Relaxed structures: Zr2Pt3PdSi4

One point defect at a time was put into Zr2Pt3PdSi4: Si vacancy (site 2 of 3); Zr interstitial; Pd interstitial. The perfect cell has 40 atoms. Its lattice was held, and the atoms relaxed.

Zr2Pt3PdSi4 (P-4m2), relaxed in r2SCAN:
{"group": "P-4m2", "cell": {"a": 3.902, "c": 10.581}, "sites": [["Pd", "1a", 0, 0, 0], ["Pt", "1b", 0.5, 0.5, 0], ["Pt", "2g", 0, 0.5, 0.6369], ["Si", "1c", 0.5, 0.5, 0.5], ["Si", "1d", 0, 0, 0.5], ["Si", "2g", 0, 0.5, 0.859], ["Zr", "2g", 0, 0.5, 0.2272]]}

Zr2Pt3PdSi4 (P-4m2), relaxed in PBEsol:
{"group": "P-4m2", "cell": {"a": 3.88, "c": 10.554}, "sites": [["Pd", "1a", 0, 0, 0], ["Pt", "1b", 0.5, 0.5, 0], ["Pt", "2g", 0, 0.5, 0.6378], ["Si", "1c", 0.5, 0.5, 0.5], ["Si", "1d", 0, 0, 0.5], ["Si", "2g", 0, 0.5, 0.8592], ["Zr", "2g", 0, 0.5, 0.2285]]}

Zr2Pt3PdSi4 (P-4m2), relaxed in r2SCAN+rVV10:
{"group": "P-4m2", "cell": {"a": 3.89, "c": 10.567}, "sites": [["Pd", "1a", 0, 0, 0], ["Pt", "1b", 0.5, 0.5, 0], ["Pt", "2g", 0, 0.5, 0.6372], ["Si", "1c", 0.5, 0.5, 0.5], ["Si", "1d", 0, 0, 0.5], ["Si", "2g", 0, 0.5, 0.859], ["Zr", "2g", 0, 0.5, 0.2277]]}

A neutral Si vacancy (site 2 of 3) in Zr2Pt3PdSi4 (P-4m2), 40-atom cell, relaxed in r2SCAN:
{"group": "I-4m2", "cell": {"a": 7.804, "c": 21.161}, "sites": [["Pd", "2a", 0, 0, 0], ["Pd", "2b", 0, 0, 0.5], ["Pd", "4f", 0, 0.5, 0.5009], ["Pt", "8g", 0.2493, 0.2493, 0], ["Pt", "8i", 0, 0.2455, 0.8179], ["Pt", "8i", 0, 0.2528, 0.3188], ["Si", "2c", 0, 0.5, 0.25], ["Si", "4e", 0, 0, 0.2521], ["Si", "8h", 0.2457, 0.2543, 0.75], ["Si", "8i", 0, 0.2492, 0.4294], ["Si", "8i", 0, 0.2519, 0.9284], ["Zr", "8i", 0, 0.2505, 0.6164], ["Zr", "8i", 0, 0.2529, 0.1137]]}

A neutral Si vacancy (site 2 of 3) in Zr2Pt3PdSi4 (P-4m2), 40-atom cell, relaxed in PBEsol:
{"group": "I-4m2", "cell": {"a": 7.76, "c": 21.109}, "sites": [["Pd", "2c", 0, 0.5, 0.25], ["Pd", "2d", 0, 0.5, 0.75], ["Pd", "4e", 0, 0, 0.2494], ["Pt", "8h", 0.2495, 0.2505, 0.25], ["Pt", "8i", 0, 0.2477, 0.5688], ["Pt", "8i", 0, 0.2522, 0.0686], ["Si", "2b", 0, 0, 0.5], ["Si", "4f", 0, 0.5, 0.5012], ["Si", "8g", 0.2448, 0.2448, 0], ["Si", "8i", 0, 0.2482, 0.1787], ["Si", "8i", 0, 0.2507, 0.6793], ["Zr", "8i", 0, 0.2475, 0.3645], ["Zr", "8i", 0, 0.2497, 0.8667]]}

A neutral Si vacancy (site 2 of 3) in Zr2Pt3PdSi4 (P-4m2), 40-atom cell, relaxed in r2SCAN+rVV10:
{"group": "I-4m2", "cell": {"a": 7.779, "c": 21.134}, "sites": [["Pd", "2c", 0, 0.5, 0.25], ["Pd", "2d", 0, 0.5, 0.75], ["Pd", "4e", 0, 0, 0.2492], ["Pt", "8h", 0.2494, 0.2506, 0.25], ["Pt", "8i", 0, 0.2473, 0.5689], ["Pt", "8i", 0, 0.2535, 0.068], ["Si", "2b", 0, 0, 0.5], ["Si", "4f", 0, 0.5, 0.5018], ["Si", "8g", 0.2457, 0.2457, 0], ["Si", "8i", 0, 0.2481, 0.1784], ["Si", "8i", 0, 0.2507, 0.6794], ["Zr", "8i", 0, 0.2474, 0.364], ["Zr", "8i", 0, 0.2495, 0.8666]]}

A neutral Zr interstitial in Zr2Pt3PdSi4 (P-4m2), 40-atom cell, relaxed in r2SCAN:
41
Lattice="0 7.8043 0 -7.8043 0 0 3.9021 3.9021 10.5807" pbc="T T T"
Pt -2.018 1.978 0.125
Pt -2.019 5.81 0.121
Pd -3.971 3.886 0.194
Pd -4.029 7.833 0.336
Si -5.954 3.887 1.521
Si -6.038 7.803 1.487
Si -1.944 7.802 1.506
Si -1.959 3.89 1.577
Zr -0.021 1.961 2.416
Zr -0.032 5.818 2.389
Zr -3.955 5.858 2.42
Zr -3.906 1.946 2.559
Pt -5.999 7.759 3.789
Pt -1.762 7.808 3.811
Pt -5.919 3.846 3.872
Pt -1.768 3.871 3.879
Si -3.774 4.555 4.752
Si -3.867 7.725 4.841
Si -5.858 5.929 5.247
Si -5.805 9.603 5.233
Si -1.732 5.912 5.315
Si -1.899 9.743 5.344
Si 0.045 3.885 5.429
Si 0.025 7.842 5.443
Zr -5.001 3.821 6.741
Pt -3.686 6.24 6.716
Pt -3.767 9.201 6.719
Pt 0.113 5.828 6.873
Pt 0.075 9.789 6.865
Zr -1.901 3.895 8.218
Zr -1.901 7.787 8.278
Zr 1.87 7.79 8.28
Zr 1.478 3.89 8.792
Si -4.034 5.833 9.035
Si -4.031 9.752 9.028
Si -0.12 5.928 9.235
Si -0.119 9.655 9.23
Pd 3.811 3.885 10.468
Pt -2.085 5.846 10.571
Pd 3.829 7.796 10.566
Pt -2.07 9.752 10.56

A neutral Zr interstitial in Zr2Pt3PdSi4 (P-4m2), 40-atom cell, relaxed in PBEsol:
41
Lattice="0 7.7595 0 -7.7595 0 0 3.8798 3.8798 10.5543" pbc="T T T"
Pt -2.007 1.969 0.121
Pt -2.009 5.777 0.116
Pd -3.953 3.868 0.195
Pd -4.009 7.786 0.326
Si -5.923 3.867 1.52
Si -6.006 7.758 1.486
Si -1.935 7.759 1.503
Si -1.949 3.869 1.567
Zr -0.019 1.954 2.412
Zr -3.925 5.825 2.426
Zr -0.03 5.783 2.382
Zr -3.883 1.933 2.562
Pt -5.976 7.711 3.776
Pt -1.728 7.764 3.798
Pt -5.876 3.832 3.863
Pt -1.739 3.853 3.855
Si -3.739 4.482 4.755
Si -3.838 7.677 4.8
Si -5.759 9.55 5.218
Si -5.822 5.9 5.255
Si -1.718 5.877 5.303
Si -1.887 9.696 5.325
Si 0.053 3.867 5.419
Si 0.033 7.797 5.455
Zr -4.983 3.796 6.741
Pt -3.672 6.212 6.693
Pt -3.744 9.136 6.694
Pt 0.108 5.789 6.877
Pt 0.076 9.741 6.86
Zr -1.909 3.874 8.172
Zr -1.891 7.742 8.256
Zr 1.852 7.747 8.25
Zr 1.47 3.868 8.766
Si -4.018 5.794 9.001
Si -4.016 9.707 8.99
Si -0.125 5.893 9.221
Si -0.123 9.604 9.21
Pd 3.785 3.864 10.45
Pt -2.079 5.814 10.55
Pd 3.806 7.753 10.524
Pt -2.065 9.697 10.536

A neutral Zr interstitial in Zr2Pt3PdSi4 (P-4m2), 40-atom cell, relaxed in r2SCAN+rVV10:
41
Lattice="0 7.7793 0 -7.7793 0 0 3.8897 3.8897 10.5669" pbc="T T T"
Pt -2.012 1.973 0.124
Pt -2.012 5.791 0.12
Pd -3.959 3.874 0.194
Pd -4.016 7.806 0.329
Si -5.936 3.875 1.521
Si -6.016 7.779 1.486
Si -1.939 7.777 1.505
Si -1.953 3.878 1.574
Zr -0.021 1.955 2.415
Zr -3.941 5.84 2.42
Zr -0.031 5.798 2.389
Zr -3.894 1.94 2.557
Pt -5.983 7.734 3.781
Pt -1.754 7.783 3.805
Pt -5.898 3.834 3.867
Pt -1.76 3.859 3.87
Si -3.76 4.532 4.751
Si -3.855 7.701 4.831
Si -5.838 5.912 5.242
Si -5.785 9.571 5.226
Si -1.726 5.893 5.308
Si -1.893 9.713 5.337
Si 0.045 3.873 5.422
Si 0.026 7.817 5.44
Zr -4.993 3.81 6.735
Pt -3.676 6.223 6.707
Pt -3.755 9.17 6.71
Pt 0.112 5.808 6.868
Pt 0.075 9.759 6.86
Zr -1.903 3.883 8.198
Zr -1.894 7.762 8.265
Zr 1.863 7.765 8.265
Zr 1.479 3.877 8.779
Si -4.022 5.812 9.02
Si -4.019 9.725 9.013
Si -0.12 5.908 9.223
Si -0.119 9.626 9.219
Pd 3.8 3.873 10.463
Pd 3.817 7.771 10.548
Pt -2.064 9.72 10.548
Pt -2.078 5.828 10.559

A neutral Pd interstitial in Zr2Pt3PdSi4 (P-4m2), 40-atom cell, relaxed in r2SCAN:
41
Lattice="0 7.8043 0 -7.8043 0 0 3.9021 3.9021 10.5807" pbc="T T T"
Pd -0.012 3.915 0.026
Pt -5.878 1.964 0.067
Pt -1.951 1.964 0.067
Pd -3.914 3.917 0.114
Pd -3.914 7.814 0.085
Si -5.889 3.916 1.516
Si -1.94 3.916 1.516
Si -5.907 7.801 1.46
Si -1.921 7.801 1.46
Zr -3.914 5.901 2.308
Zr -0.012 1.952 2.432
Zr -0.012 5.835 2.362
Zr -3.914 1.96 2.506
Pt -6.004 7.795 3.781
Pt -1.825 7.795 3.781
Pt -5.948 3.886 3.859
Pt -1.88 3.886 3.859
Si -3.914 4.741 4.649
Si -3.914 7.318 4.74
Si -1.82 5.889 5.323
Si 1.796 5.889 5.323
Si -5.837 9.7 5.33
Si -1.991 9.7 5.33
Si -0.012 3.895 5.372
Si -0.012 7.864 5.361
Pd -3.914 3.34 6.461
Pt -3.914 8.669 6.687
Pt -3.914 5.959 6.808
Pt -0.012 9.782 6.783
Pt -0.012 5.885 6.857
Zr -1.89 3.992 8.224
Zr 1.866 3.992 8.224
Zr -1.872 7.756 8.28
Zr 1.848 7.756 8.28
Si -3.914 9.761 8.956
Si -3.914 5.876 9.147
Si -0.012 9.778 9.118
Si -0.012 5.862 9.216
Pd -3.914 3.896 10.514
Pt -1.992 9.756 10.479
Pt 1.968 9.756 10.479

A neutral Pd interstitial in Zr2Pt3PdSi4 (P-4m2), 40-atom cell, relaxed in PBEsol:
41
Lattice="0 7.7595 0 -7.7595 0 0 3.8798 3.8798 10.5543" pbc="T T T"
Pd -0.012 3.895 0.014
Pt -5.846 1.953 0.068
Pt -1.937 1.953 0.068
Pd -3.892 3.897 0.113
Pd -3.892 7.769 0.087
Si -5.858 3.898 1.508
Si -1.926 3.898 1.508
Si -5.877 7.754 1.457
Si -1.907 7.754 1.457
Zr -3.892 5.866 2.301
Zr -0.012 1.945 2.427
Zr -0.012 5.802 2.365
Zr -3.892 1.949 2.508
Pt -5.925 3.867 3.837
Pt -1.859 3.867 3.837
Pt -5.976 7.754 3.767
Pt -1.807 7.754 3.767
Si -3.892 4.689 4.628
Si -3.892 7.288 4.711
Si -1.808 5.856 5.317
Si 1.784 5.856 5.317
Si -5.786 9.653 5.321
Si -1.997 9.653 5.321
Si -0.012 3.872 5.368
Si -0.012 7.82 5.359
Pd -3.892 3.308 6.453
Pt -3.892 8.599 6.676
Pt -3.892 5.914 6.784
Pt -0.012 9.725 6.777
Pt -0.012 5.851 6.856
Zr -1.876 3.97 8.201
Zr 1.853 3.97 8.201
Zr -1.859 7.709 8.258
Zr 1.835 7.709 8.258
Si -3.892 9.71 8.916
Si -3.892 5.843 9.116
Si -0.012 9.722 9.1
Si -0.012 5.828 9.201
Pd -3.892 3.875 10.482
Pt -1.983 9.701 10.458
Pt 1.959 9.701 10.458

A neutral Pd interstitial in Zr2Pt3PdSi4 (P-4m2), 40-atom cell, relaxed in r2SCAN+rVV10:
41
Lattice="0 7.7793 0 -7.7793 0 0 3.8897 3.8897 10.5669" pbc="T T T"
Pd -0.012 3.902 0.022
Pt -5.859 1.957 0.066
Pt -1.944 1.957 0.066
Pd -3.902 3.904 0.114
Pd -3.902 7.788 0.083
Si -5.871 3.903 1.516
Si -1.933 3.903 1.516
Si -5.89 7.776 1.458
Si -1.913 7.776 1.458
Zr -3.902 5.883 2.303
Zr -0.012 1.947 2.43
Zr -0.012 5.815 2.364
Zr -3.902 1.953 2.508
Pt -5.987 7.771 3.773
Pt -1.816 7.771 3.773
Pt -5.93 3.872 3.853
Pt -1.873 3.872 3.853
Si -3.902 4.732 4.637
Si -3.902 7.304 4.733
Si -1.814 5.871 5.318
Si 1.79 5.871 5.318
Si -5.816 9.668 5.325
Si -1.988 9.668 5.325
Si -0.012 3.881 5.367
Si -0.012 7.839 5.357
Pd -3.902 3.332 6.442
Pt -3.902 8.644 6.684
Pt -3.902 5.943 6.798
Pt -0.012 9.75 6.781
Pt -0.012 5.865 6.851
Zr -1.886 3.975 8.208
Zr 1.862 3.975 8.208
Zr -1.864 7.73 8.268
Zr 1.84 7.73 8.268
Si -3.902 9.728 8.943
Si -3.902 5.856 9.132
Si -0.012 9.746 9.108
Si -0.012 5.841 9.203
Pd -3.902 3.882 10.496
Pt -1.986 9.723 10.471
Pt 1.962 9.723 10.471
